Relaxed structures: TiPt2Se6

One point defect at a time was put into TiPt2Se6: Ti vacancy; Pt-on-Ti antisite; Pt vacancy. The perfect cell has 36 atoms. Its lattice was held, and the atoms relaxed.

A neutral Ti vacancy in TiPt2Se6 (P-3m1), 36-atom cell, relaxed in PBE+D3(BJ) (VASP):
{"group": "P-3m1", "cell": {"a": 7.375, "c": 15.658}, "sites": [["Pt", "2c", 0, 0, 0.3378], ["Pt", "6i", 0.0002, 0.5001, 0.6634], ["Se", "2d", "1/3", "2/3", 0.2471], ["Se", "2d", "1/3", "2/3", 0.5779], ["Se", "2d", "1/3", "2/3", 0.905], ["Se", "6i", 0.1662, 0.3324, 0.7484], ["Se", "6i", 0.1675, 0.335, 0.4212], ["Se", "6i", 0.1694, 0.3387, 0.0889], ["Ti", "3e", 0, 0.5, 0]]}

A neutral Pt-on-Ti antisite in TiPt2Se6 (P-3m1), 36-atom cell, relaxed in PBE+D3(BJ) (VASP):
{"group": "C2", "cell": {"a": 12.774, "b": 7.375, "c": 15.658, "beta": 90.0}, "sites": [["Pt", "2b", 0, 0.9699, 0.5], ["Pt", "4c", 0.0004, 0.003, 0.1596], ["Pt", "4c", 0.0004, 0.5028, 0.16], ["Pt", "4c", 0.2494, 0.2525, 0.8391], ["Pt", "4c", 0.2495, 0.752, 0.8408], ["Se", "4c", 0.0812, 0.237, 0.4185], ["Se", "4c", 0.0819, 0.253, 0.7547], ["Se", "4c", 0.0835, 0.2529, 0.0752], ["Se", "4c", 0.0836, 0.7532, 0.7556], ["Se", "4c", 0.0841, 0.7529, 0.0758], ["Se", "4c", 0.0867, 0.7346, 0.3981], ["Se", "4c", 0.1661, 0.5012, 0.9241], ["Se", "4c", 0.1662, 0.0056, 0.5929], ["Se", "4c", 0.1664, 0.0033, 0.9245], ["Se", "4c", 0.1667, 0.5106, 0.5943], ["Se", "4c", 0.1668, 0.0045, 0.245], ["Se", "4c", 0.1675, 0.4996, 0.2457], ["Ti", "2b", 0, 0.5153, 0.5], ["Ti", "4c", 0.2402, 0.7595, 0.5007]]}

A neutral Pt vacancy in TiPt2Se6 (P-3m1), 36-atom cell, relaxed in PBE+D3(BJ) (VASP):
35
Lattice="7.3753 0 0 -3.6876 6.3872 0 0 0 15.6583" pbc="T T T"
Ti -1.837 3.208 0.037
Ti 1.852 3.177 0.005
Ti 3.66 6.373 0.009
Se -0.026 2.105 1.479
Se 3.64 2.083 1.513
Se -1.855 5.32 1.475
Se 1.838 5.323 1.482
Se 2.078 1.333 3.873
Se 0.037 4.236 4.029
Se 5.671 0.895 4.188
Se 3.848 4.594 4.348
Pt 3.603 0.007 5.305
Pt -1.754 3.089 5.355
Pt 1.919 3.297 5.416
Se -2.194 5.391 6.309
Se 0.112 1.983 6.561
Se 3.728 2.112 6.674
Se 1.613 5.316 6.813
Se -0.003 4.252 8.896
Se 1.824 1.036 8.963
Se 5.527 1.066 8.983
Se 3.668 4.244 8.972
Pt 1.822 3.176 10.275
Pt 5.491 3.172 10.3
Pt -0.01 6.374 10.292
Pt 3.673 6.37 10.3
Se -0.035 2.129 11.607
Se 3.622 2.103 11.64
Se -1.849 5.294 11.612
Se 1.826 5.297 11.613
Se 1.838 1.057 14.191
Se 5.521 1.061 14.193
Se -0.025 4.235 14.212
Se 3.676 4.237 14.207
Ti 3.685 0.029 15.656
